Computed properties of BiAlTe3 (P21/m)

This crystal was derived from BiSbTe3 (P21/m) by replacing Sb by Al.

Method
The geometry is from PBEsol (our DFT code, 420 eV cutoff) under symmetry constraints. Single-point runs followed with the hybrid HSE06 (VASP).

Computing times, on virtual CPUs of a shared AMD EPYC server
Method | k-points | One run
PBEsol (our DFT code) | 4×6×2 | 41 s on 1 CPU
r2SCAN+SOC (our DFT code) | 4×6×2 | 1.9 min on 4 CPUs
MVS (VASP) | 4×6×2 | not given
PBE0-1/3 (our DFT code) | 2×3×1 | 48 s on 1 CPU
HSE06 (VASP) | 2×3×1 | not given
One run is the wall time to compute the 10-atom cell from scratch, at fixed geometry with those k-points, plus any analysis of its bands, orbitals and charges, which differs between methods.

Spin-orbit coupling is left out of the properties listed below, though the crystal holds Bi and Te. For the thermal conductivity, force constants were fitted to randomly displaced supercells, with k-meshes of their own, for the phonons' Boltzmann equation with three-phonon, four-phonon and isotope scattering. The crystal is perfect, ordered and at its 0 K volume, and conduction and scattering by electrons are left out. With PBEsol, half of about 90 measured crystals came within a fifth and nine in ten within a factor of 1.7, not counting the softest and most anharmonic, for which no value is given. Heat that tunnels between modes is added, by Wigner's formula. A learned potential lacks long-range dipole forces, and is typically 10 to 25% from DFT. A review of the runs doubts the band gap from PBE0-1/3 (our DFT code), as the k-mesh, or the interpolation on it, may be too coarse.

Properties
Property | Method and value
Band gap (eV) | PBEsol gives 0.35, HSE06 gives 0.73
Formation energy (eV/atom) | PBEsol gives −0.270
Volume per atom (Å³) | PBEsol gives 31.01
Mean lattice thermal conductivity at 300 K (W/(m K)) | PBEsol gives 1.147

In PBEsol the gap is indirect; the valence edge is mainly Te p; the conduction edge is mainly Te p and Al s. PBE0-1/3 typically makes a semiconductor's gap 1.1 eV too wide. The hybrid PBE0-1/3 in our DFT code disagrees on the band gap, giving 1.42 eV. Local-orbital BLYP+D3 in the program SIESTA has no result, as its relaxation didn't settle in 14 steps.

Stability
At 0 K, PBEsol finds no imaginary vibration at the zone centre.

Structure
The crystal is monoclinic (P21/m). Its primitive cell in extended XYZ format, in Å:
10
Lattice="6.964 0 0.1014 0 4.1525 0 -2.0171 0 10.6949" pbc="T T T"
Al 0.875 3.114 5.468
Al 4.072 1.038 5.328
Te 3.058 3.114 3.775
Te 1.888 1.038 7.021
Te 4.995 3.114 0.199
Te -0.048 1.038 10.597
Te 5.354 3.114 6.88
Te -0.407 1.038 3.917
Bi 0.667 3.114 1.64
Bi 4.28 1.038 9.157